Crystal record: MgFe3Se4 (P-4m2)

The starting structure is that of FeSe (P4/nmm), with 1/4 of the Fe replaced by Mg in one ordered arrangement.

How was it computed?
rev-vdW-DF2: plane-wave DFT (VASP), gave the structure
r2SCAN: meta-GGA DFT (VASP), at the rev-vdW-DF2 geometry

Computing times, on virtual CPUs of a shared server
Method | k-points | One run
rev-vdW-DF2 (VASP) | 10×10×4 | 4.5 min on 12 CPUs
r2SCAN (VASP) | 10×10×4 | 16 min on 12 CPUs
One run is the wall time to compute the 8-atom cell from scratch, at fixed geometry with those k-points, plus any analysis of its bands, orbitals and charges, which differs between methods.

The density of states is a broadened average over interpolated bands, and can be 20% or more from the value at the Fermi level itself. The spins were started parallel.

What does the calculation predict?
Method | Formation energy (eV/atom) | Spin moment per atom (μB) | Volume per atom (Å³) | Density of states within 0.4 eV of E_F (states/eV per atom)
rev-vdW-DF2 | −0.297 | 0.48 | 20.27 | 0.89
r2SCAN | n/a | 1.30 | n/a | 0.72

It has no band gap in rev-vdW-DF2, and the states at the Fermi level are mainly Fe d. The hybrid HSE06 in the program VASP has no result, as it doesn't keep this magnetic order.

What is known of its stability?
In rev-vdW-DF2 an antiparallel order lies 109 meV per Fe atom lower.

Where are the atoms?
data_MgFe3Se4
_symmetry_space_group_name_H-M 'P-4m2'
_symmetry_Int_Tables_number 115
_cell_length_a 3.863
_cell_length_b 3.863
_cell_length_c 10.866
_cell_angle_alpha 90
_cell_angle_beta 90
_cell_angle_gamma 90
loop_
_atom_site_label
_atom_site_fract_x
_atom_site_fract_y
_atom_site_fract_z
Mg1 0 0 0.5
Fe1 0.5 0.5 0
Fe2 0 0 0
Fe3 0.5 0.5 0.5
Se1 0.5 0 0.1187
Se2 0 0.5 0.3533